Crystal record: SbVO4 (P4/nbm)

SbVO4 was built from BiVO4 (Pc; itself made from HfO2 by substitution) by replacing Bi by Sb.

How was it computed?
PBEsol: plane-wave DFT (VASP), gave the structure
HSE06: hybrid DFT (our DFT code), at the PBEsol geometry
PET-OMAD-S: machine-learned potential, relaxed for itself

Computing times, on virtual CPUs of a shared Intel Xeon (Granite Rapids) server
Method | k-points | One run
PBEsol (VASP) | 5×5×5 | not given
HSE06 (our DFT code) | 3×3×3 | 67 s on 1 CPU
PET-OMAD-S | n/a | under 1 s on 1 CPU
One run is the wall time to compute the 12-atom cell from scratch, at fixed geometry with those k-points, plus any analysis of its bands, orbitals and charges, which differs between methods.

A machine-learned potential finds that this structure, once disturbed, distorts and gains at least 88 meV per atom.

Where are the atoms?
The crystal is tetragonal (P4/nbm). Its primitive cell in POSCAR format:
SbVO4
1.0
4.7643 0 0.4129
0 5.3997 0
-0.4662 0 5.3795
O V Sb
8 2 2
Direct
0.5115 0.4236 0.1598
0.5115 0.0764 0.5069
0.5115 0.9236 0.0069
0.5115 0.5764 0.6598
0.9885 0.0764 0.1598
0.9885 0.5764 0.0069
0.9885 0.4236 0.5069
0.9885 0.9236 0.6598
0.75 0.75 0.8333
0.75 0.25 0.3333
0.25 0.25 0.8333
0.25 0.75 0.3333

V has 4 O at 1.75 Å; Sb has 8 O at 2.36 Å.

What does the calculation predict?
Property | Method and value
Band gap (eV) | PBEsol gives 0.15, HSE06 gives 0.72
Formation energy (eV/atom) | PBEsol gives −1.914
Volume per atom (Å³) | PBEsol gives 11.62, PET-OMAD-S gives 11.75

In our DFT code, PBEsol gives a band gap of 0.26 eV.

What has been measured?
A sample of this composition has been made, with a cell that fits P42/mnm (quoted by Hiroi, 2015).

What is known of its stability?
At 0 K, PBEsol finds it unstable, with imaginary vibration at the zone centre (down to 118i cm⁻¹).